Relaxed structures: AgCuNiSn

In AgCuNiSn, every Ag atom was replaced by Pd, In or Au. Each began in the structure of AgCuNiSn, and the atoms and the lattice relaxed within its symmetry.

AgCuNiSn (Pmm2), relaxed in PBEsol (VASP):
{"group": "Pmm2", "cell": {"a": 4.389, "b": 5.397, "c": 4.988}, "sites": [["Ag", "2g", 0, 0.2509, 0.8589], ["Cu", "2h", 0.5, 0.2493, 0.1577], ["Ni", "1b", 0, 0.5, 0.3403], ["Ni", "1c", 0.5, 0, 0.6436], ["Sn", "1a", 0, 0, 0.3536], ["Sn", "1d", 0.5, 0.5, 0.6293]]}

AgCuNiSn (Pmm2), relaxed in r2SCAN (GPAW):
{"group": "Pmm2", "cell": {"a": 4.414, "b": 5.412, "c": 5.051}, "sites": [["Ag", "2g", 0, 0.2506, 0.8609], ["Cu", "2h", 0.5, 0.2507, 0.159], ["Ni", "1b", 0, 0.5, 0.3441], ["Ni", "1c", 0.5, 0, 0.6344], ["Sn", "1a", 0, 0, 0.3535], ["Sn", "1d", 0.5, 0.5, 0.6283]]}

AgCuNiSn (Pmm2), relaxed in PBE (CP2K):
{"group": "Pmm2", "cell": {"a": 4.468, "b": 5.516, "c": 5.153}, "sites": [["Ag", "2g", 0, 0.2508, 0.8613], ["Cu", "2h", 0.5, 0.2491, 0.1559], ["Ni", "1b", 0, 0.5, 0.3347], ["Ni", "1c", 0.5, 0, 0.65], ["Sn", "1a", 0, 0, 0.3577], ["Sn", "1d", 0.5, 0.5, 0.6232]]}

PdCuNiSn (Pmm2), relaxed in PBE (CP2K):
{"group": "Pmm2", "cell": {"a": 4.446, "b": 5.551, "c": 4.868}, "sites": [["Cu", "2h", 0.5, 0.2527, 0.1605], ["Ni", "1b", 0, 0.5, 0.3248], ["Ni", "1c", 0.5, 0, 0.665], ["Pd", "2g", 0, 0.2502, 0.8459], ["Sn", "1a", 0, 0, 0.3451], ["Sn", "1d", 0.5, 0.5, 0.6523]]}

InCuNiSn (Pmm2), unstable to distortion according to a learned potential, relaxed in PBE (CP2K):
{"group": "Pmm2", "cell": {"a": 3.887, "b": 5.829, "c": 6.449}, "sites": [["Cu", "2h", 0.5, 0.2307, 0.1798], ["In", "2g", 0, 0.2512, 0.8845], ["Ni", "1b", 0, 0.5, 0.2401], ["Ni", "1c", 0.5, 0, 0.6965], ["Sn", "1a", 0, 0, 0.3978], ["Sn", "1d", 0.5, 0.5, 0.537]]}

AuCuNiSn (Pmm2), relaxed in r2SCAN (GPAW):
{"group": "Pmm2", "cell": {"a": 4.335, "b": 5.538, "c": 5.105}, "sites": [["Au", "2g", 0, 0.2498, 0.8613], ["Cu", "2h", 0.5, 0.2549, 0.17], ["Ni", "1b", 0, 0.5, 0.3324], ["Ni", "1c", 0.5, 0, 0.6244], ["Sn", "1a", 0, 0, 0.3512], ["Sn", "1d", 0.5, 0.5, 0.6294]]}

AuCuNiSn (Pmm2), relaxed in PBE (CP2K):
{"group": "Pmm2", "cell": {"a": 4.375, "b": 5.608, "c": 5.223}, "sites": [["Au", "2g", 0, 0.2499, 0.8635], ["Cu", "2h", 0.5, 0.2517, 0.1629], ["Ni", "1b", 0, 0.5, 0.318], ["Ni", "1c", 0.5, 0, 0.649], ["Sn", "1a", 0, 0, 0.36], ["Sn", "1d", 0.5, 0.5, 0.6204]]}

InCuNiSn (Pmm2), held on the lattice of AgCuNiSn, relaxed in PBEsol (VASP):
{"group": "Pmm2", "cell": {"a": 4.388, "b": 5.398, "c": 4.988}, "sites": [["Cu", "2h", 0.5, 0.2354, 0.1561], ["In", "2g", 0, 0.2538, 0.8654], ["Ni", "1b", 0, 0.5, 0.3102], ["Ni", "1c", 0.5, 0, 0.695], ["Sn", "1a", 0, 0, 0.371], ["Sn", "1d", 0.5, 0.5, 0.5808]]}

InCuNiSn (Pmm2), held on the lattice of AgCuNiSn, relaxed in PBE (CP2K):
{"group": "Pmm2", "cell": {"a": 4.467, "b": 5.517, "c": 5.156}, "sites": [["Cu", "2h", 0.5, 0.235, 0.1539], ["In", "2g", 0, 0.2537, 0.8676], ["Ni", "1b", 0, 0.5, 0.3016], ["Ni", "1c", 0.5, 0, 0.7067], ["Sn", "1a", 0, 0, 0.3745], ["Sn", "1d", 0.5, 0.5, 0.5742]]}
